Relaxed structures: LuHBrI

The Br and I atoms of LuHBrI were arranged in different patterns on the sites that they share. All patterns used one cell of 16 atoms with 8 of these sites, and the atoms and the lattice relaxed.

LuHBrI (P-3m1), P-3m1 order with 10% unlike pairs, relaxed in HSE06+D3 (VASP):
{"group": "P-3m1", "cell": {"a": 3.832, "c": 15.069}, "sites": [["Br", "2d", "1/3", "2/3", 0.1122], ["H", "2d", "1/3", "2/3", 0.7627], ["I", "2d", "1/3", "2/3", 0.3752], ["Lu", "2c", 0, 0, 0.2349]]}

LuHBrI (P-3m1), P-3m1 order with 10% unlike pairs, relaxed in rev-vdW-DF2 (VASP):
{"group": "P-3m1", "cell": {"a": 3.814, "c": 14.633}, "sites": [["Br", "2d", "1/3", "2/3", 0.8922], ["H", "2d", "1/3", "2/3", 0.2375], ["I", "2d", "1/3", "2/3", 0.6201], ["Lu", "2c", 0, 0, 0.2349]]}

LuHBrI (P-3m1), P-3m1 order with 10% unlike pairs, relaxed in r2SCAN+D3(BJ) (VASP):
{"group": "P-3m1", "cell": {"a": 3.82, "c": 14.69}, "sites": [["Br", "2d", "1/3", "2/3", 0.1087], ["H", "2d", "1/3", "2/3", 0.763], ["I", "2d", "1/3", "2/3", 0.3787], ["Lu", "2c", 0, 0, 0.2346]]}

LuHBrI (P-3m1), P-3m1 order with 25% unlike pairs, relaxed in HSE06+D3 (VASP):
{"group": "P-3m1", "cell": {"a": 3.832, "c": 30.158}, "sites": [["Br", "2d", "1/3", "2/3", 0.1938], ["Br", "2d", "1/3", "2/3", 0.5558], ["H", "2d", "1/3", "2/3", 0.3817], ["H", "2d", "1/3", "2/3", 0.8687], ["I", "2d", "1/3", "2/3", 0.0624], ["I", "2d", "1/3", "2/3", 0.6873], ["Lu", "2c", 0, 0, 0.1325], ["Lu", "2c", 0, 0, 0.3828]]}

LuHBrI (P-3m1), P-3m1 order with 25% unlike pairs, relaxed in rev-vdW-DF2 (VASP):
{"group": "P-3m1", "cell": {"a": 3.814, "c": 29.275}, "sites": [["Br", "2d", "1/3", "2/3", 0.1959], ["Br", "2d", "1/3", "2/3", 0.5541], ["H", "2d", "1/3", "2/3", 0.3811], ["H", "2d", "1/3", "2/3", 0.8689], ["I", "2d", "1/3", "2/3", 0.0599], ["I", "2d", "1/3", "2/3", 0.6901], ["Lu", "2c", 0, 0, 0.1324], ["Lu", "2c", 0, 0, 0.3824]]}

LuHBrI (P-3m1), P-3m1 order with 25% unlike pairs, relaxed in r2SCAN+D3(BJ) (VASP):
{"group": "P-3m1", "cell": {"a": 3.82, "c": 29.391}, "sites": [["Br", "2d", "1/3", "2/3", 0.1954], ["Br", "2d", "1/3", "2/3", 0.5545], ["H", "2d", "1/3", "2/3", 0.3814], ["H", "2d", "1/3", "2/3", 0.8687], ["I", "2d", "1/3", "2/3", 0.0604], ["I", "2d", "1/3", "2/3", 0.6895], ["Lu", "2c", 0, 0, 0.1324], ["Lu", "2c", 0, 0, 0.3826]]}

LuHBrI (P3m1), relaxed in rev-vdW-DF2 (VASP):
{"group": "P3m1", "cell": {"a": 3.814, "c": 29.272}, "sites": [["Br", "1b", "1/3", "2/3", 0.4436], ["Br", "1b", "1/3", "2/3", 0.9436], ["Br", "1c", "2/3", "1/3", 0.0516], ["Br", "1c", "2/3", "1/3", 0.6935], ["H", "1b", "1/3", "2/3", 0.1165], ["H", "1b", "1/3", "2/3", 0.6287], ["H", "1c", "2/3", "1/3", 0.3788], ["H", "1c", "2/3", "1/3", 0.8787], ["I", "1b", "1/3", "2/3", 0.3075], ["I", "1b", "1/3", "2/3", 0.8075], ["I", "1c", "2/3", "1/3", 0.1877], ["I", "1c", "2/3", "1/3", 0.5575], ["Lu", "1a", 0, 0, 0.1151], ["Lu", "1a", 0, 0, 0.38], ["Lu", "1a", 0, 0, 0.6299], ["Lu", "1a", 0, 0, 0.8799]]}

LuHBrI (P-3m1), P-3m1 order with 15% unlike pairs, relaxed in HSE06+D3 (VASP):
{"group": "P-3m1", "cell": {"a": 3.831, "c": 30.151}, "sites": [["Br", "2d", "1/3", "2/3", 0.3201], ["Br", "2d", "1/3", "2/3", 0.4436], ["H", "2d", "1/3", "2/3", 0.1318], ["H", "2d", "1/3", "2/3", 0.6181], ["I", "2d", "1/3", "2/3", 0.7984], ["I", "2d", "1/3", "2/3", 0.938], ["Lu", "2c", 0, 0, 0.1318], ["Lu", "2c", 0, 0, 0.3819]]}

LuHBrI (P-3m1), P-3m1 order with 15% unlike pairs, relaxed in rev-vdW-DF2 (VASP):
{"group": "P-3m1", "cell": {"a": 3.813, "c": 29.288}, "sites": [["Br", "2d", "1/3", "2/3", 0.318], ["Br", "2d", "1/3", "2/3", 0.4459], ["H", "2d", "1/3", "2/3", 0.1317], ["H", "2d", "1/3", "2/3", 0.6181], ["I", "2d", "1/3", "2/3", 0.7962], ["I", "2d", "1/3", "2/3", 0.9403], ["Lu", "2c", 0, 0, 0.1318], ["Lu", "2c", 0, 0, 0.3819]]}

LuHBrI (P-3m1), P-3m1 order with 15% unlike pairs, relaxed in r2SCAN+D3(BJ) (VASP):
{"group": "P-3m1", "cell": {"a": 3.819, "c": 29.391}, "sites": [["Br", "2d", "1/3", "2/3", 0.3189], ["Br", "2d", "1/3", "2/3", 0.4457], ["H", "2d", "1/3", "2/3", 0.1322], ["H", "2d", "1/3", "2/3", 0.6177], ["I", "2d", "1/3", "2/3", 0.7962], ["I", "2d", "1/3", "2/3", 0.9395], ["Lu", "2c", 0, 0, 0.1322], ["Lu", "2c", 0, 0, 0.3823]]}
